Relaxed structures: HfTiS4

One point defect at a time was put into HfTiS4: Hf-on-Ti antisite; Ti-on-Hf antisite. The perfect cell has 24 atoms. Its lattice was held, and the atoms relaxed.

A neutral Hf-on-Ti antisite in HfTiS4 (Pc), 24-atom cell, relaxed in PBE (VASP):
24
Lattice="-5.9264 0 5.9829 6.0133 0 6.0693 -5.9699 6.2445 -0.0432" pbc="T T T"
Hf -1.633 1.218 1.486
Ti -4.329 4.274 1.488
S -6.452 5.368 2.086
S -2.641 3.142 2.973
S -3.415 6.193 2.983
Ti -4.281 1.968 4.489
Ti 1.671 1.971 4.546
Hf -7.607 5.061 4.463
Hf -1.64 5.064 4.492
S -0.399 0.828 5.183
S -5.402 3.903 5.182
S 0.576 3.914 5.239
S -3.377 0.029 5.997
S 2.627 0.069 6.017
S -8.583 3.142 5.97
S -2.54 3.083 5.952
Hf -1.638 1.175 7.52
Hf -4.191 4.318 7.503
S -6.4 5.395 8.149
S -5.381 2.292 8.255
S 0.596 2.325 8.252
S 2.658 0.029 9.076
S -2.52 3.069 9.068
S -0.372 0.86 11.179

A neutral Ti-on-Hf antisite in HfTiS4 (Pc), 24-atom cell, relaxed in PBE (VASP):
24
Lattice="-5.9264 0 5.9829 6.0133 0 6.0693 -5.9699 6.2445 -0.0432" pbc="T T T"
Hf -1.68 1.183 1.483
Ti -4.34 4.251 1.472
S -6.394 5.422 2.132
S 2.633 0.035 2.976
S -2.65 3.13 2.98
Ti -4.277 1.96 4.514
Ti 1.696 1.967 4.534
Hf -7.6 5.062 4.456
Hf -1.638 5.063 4.481
S -0.42 0.849 5.197
S -5.39 3.887 5.23
S 0.584 3.915 5.251
S -8.571 3.121 5.947
S 2.603 0.009 6.019
S -3.316 0.061 6.022
S -2.57 3.085 6.018
Ti -1.593 1.15 7.513
Ti -4.239 4.254 7.498
S -6.385 5.461 8.108
S 0.549 2.334 8.252
S -5.41 2.383 8.251
S -2.545 3.078 8.979
S -3.361 6.195 9.014
S -0.36 0.834 11.219
